Relaxed structures: Mg2In

The amount of Au in Mg2In was varied, by putting it in place of one Mg atom (12-fold site) in cells of 27, 18 and 9 atoms. In each cell the atoms and the lattice relaxed.

Mg2In (P-62m), relaxed in PBEsol (VASP):
{"group": "P-62m", "cell": {"a": 8.263, "c": 3.416}, "sites": [["In", "1b", 0, 0, 0.5], ["In", "2c", "1/3", "2/3", 0], ["Mg", "3f", 0, 0.2918, 0], ["Mg", "3g", 0, 0.6303, 0.5]]}

Mg2In (P-62m), relaxed in PW91 (GPAW):
{"group": "P-62m", "cell": {"a": 8.314, "c": 3.482}, "sites": [["In", "1b", 0, 0, 0.5], ["In", "2c", "1/3", "2/3", 0], ["Mg", "3f", 0, 0.2911, 0], ["Mg", "3g", 0, 0.6298, 0.5]]}

Mg2In (P-62m), relaxed in r2SCAN+D3(BJ) (VASP):
{"group": "P-62m", "cell": {"a": 8.211, "c": 3.394}, "sites": [["In", "1b", 0, 0, 0.5], ["In", "2c", "1/3", "2/3", 0], ["Mg", "3f", 0, 0.292, 0], ["Mg", "3g", 0, 0.6304, 0.5]]}

Mg2In (P-62m), relaxed in revPBE (SIESTA):
{"group": "P-62m", "cell": {"a": 8.619, "c": 3.363}, "sites": [["In", "1b", 0, 0, 0.5], ["In", "2c", "1/3", "2/3", 0], ["Mg", "3f", 0, 0.2979, 0], ["Mg", "3g", 0, 0.636, 0.5]]}

Au substituting for Mg (12-fold site) in Mg2In (P-62m), 5.56% Au, relaxed in PBEsol (VASP):
{"group": "Amm2", "cell": {"a": 9.971, "b": 14.363, "c": 8.29}, "sites": [["Au", "2a", 0, 0, 0.3051], ["In", "2b", 0.5, 0, 0.0043], ["In", "4c", 0.1589, 0, 0.9985], ["In", "4d", 0, 0.1694, 0.4984], ["In", "8f", 0.3338, 0.1685, 0.5029], ["Mg", "2b", 0.5, 0, 0.631], ["Mg", "4c", 0.1609, 0, 0.6154], ["Mg", "4c", 0.3249, 0, 0.2956], ["Mg", "4d", 0, 0.1479, 0.8449], ["Mg", "4e", 0.5, 0.1835, 0.187], ["Mg", "8f", 0.1625, 0.1779, 0.1874], ["Mg", "8f", 0.3306, 0.1457, 0.8547]]}

Au substituting for Mg (12-fold site) in Mg2In (P-62m), 5.56% Au, relaxed in revPBE (SIESTA):
{"group": "Amm2", "cell": {"a": 10.119, "b": 14.771, "c": 8.537}, "sites": [["Au", "2a", 0, 0, 0.3051], ["In", "2b", 0.5, 0, 0.0061], ["In", "4c", 0.1599, 0, 0.9961], ["In", "4d", 0, 0.1688, 0.4982], ["In", "8f", 0.3336, 0.1686, 0.5031], ["Mg", "2b", 0.5, 0, 0.6331], ["Mg", "4c", 0.1612, 0, 0.6217], ["Mg", "4c", 0.3209, 0, 0.2994], ["Mg", "4d", 0, 0.1498, 0.8435], ["Mg", "4e", 0.5, 0.1815, 0.1868], ["Mg", "8f", 0.1625, 0.1773, 0.1849], ["Mg", "8f", 0.3321, 0.147, 0.8531]]}

Au substituting for Mg (12-fold site) in Mg2In (P-62m), 8.33% Au, relaxed in PBEsol (VASP):
{"group": "Amm2", "cell": {"a": 6.697, "b": 14.299, "c": 8.218}, "sites": [["Au", "2a", 0, 0, 0.3083], ["In", "4c", 0.2362, 0, 0.0008], ["In", "4d", 0, 0.1701, 0.4995], ["In", "4e", 0.5, 0.1705, 0.5046], ["Mg", "2b", 0.5, 0, 0.2923], ["Mg", "4c", 0.2435, 0, 0.6138], ["Mg", "4d", 0, 0.1475, 0.8465], ["Mg", "4e", 0.5, 0.1424, 0.8572], ["Mg", "8f", 0.2456, 0.1773, 0.1887]]}

Au substituting for Mg (12-fold site) in Mg2In (P-62m), 8.33% Au, relaxed in revPBE (SIESTA):
{"group": "Amm2", "cell": {"a": 6.55, "b": 14.952, "c": 8.607}, "sites": [["Au", "2a", 0, 0, 0.6916], ["In", "4c", 0.2439, 0, 0.0018], ["In", "4d", 0, 0.17, 0.5003], ["In", "4e", 0.5, 0.1697, 0.4943], ["Mg", "2b", 0.5, 0, 0.6984], ["Mg", "4c", 0.2457, 0, 0.3779], ["Mg", "4d", 0, 0.1499, 0.1554], ["Mg", "4e", 0.5, 0.1482, 0.1467], ["Mg", "8f", 0.2467, 0.1749, 0.8144]]}

Au substituting for Mg (12-fold site) in Mg2In (P-62m), 16.7% Au, relaxed in PBEsol (VASP):
9
Lattice="0 0 3.2993 8.2387 0 0 4.1194 7.1224 0" pbc="T T T"
Au 2.481 0 0
Mg 7 2.068 0
In 4.19 2.497 0
In 8.309 4.626 0
Mg 11.12 5.055 0
Mg 4.825 0 1.65
In 8.209 0 1.65
Mg 1.649 2.361 1.65
Mg 5.769 4.761 1.65

Au substituting for Mg (12-fold site) in Mg2In (P-62m), 16.7% Au, relaxed in PW91 (GPAW):
9
Lattice="0 0 3.3754 8.3201 0 0 4.1601 7.1874 0" pbc="T T T"
Au 2.507 0 0
Mg 7.073 2.086 0
In 4.249 2.541 0
In 8.409 4.647 0
Mg 11.233 5.101 0
Mg 4.838 0 1.688
In 8.245 0 1.688
Mg 1.684 2.35 1.688
Mg 5.844 4.837 1.688

Au substituting for Mg (12-fold site) in Mg2In (P-62m), 16.7% Au, relaxed in r2SCAN+D3(BJ) (VASP):
9
Lattice="0 0 3.2716 8.1886 0 0 4.0943 7.1043 0" pbc="T T T"
Au 2.483 0 0
Mg 6.957 2.072 0
In 4.162 2.491 0
In 8.257 4.613 0
Mg 11.052 5.032 0
Mg 4.84 0 1.636
In 8.14 0 1.636
Mg 1.62 2.366 1.636
Mg 5.714 4.738 1.636

Au substituting for Mg (12-fold site) in Mg2In (P-62m), 16.7% Au, relaxed in revPBE (SIESTA):
9
Lattice="0 0 3.3508 8.4555 0 0 4.2278 7.3348 0" pbc="T T T"
Au 2.567 0 0
Mg 7.178 2.156 0
In 4.306 2.577 0
In 8.533 4.758 0
Mg 11.406 5.178 0
Mg 5 0 1.675
In 8.382 0 1.675
Mg 1.68 2.41 1.675
Mg 5.908 4.925 1.675
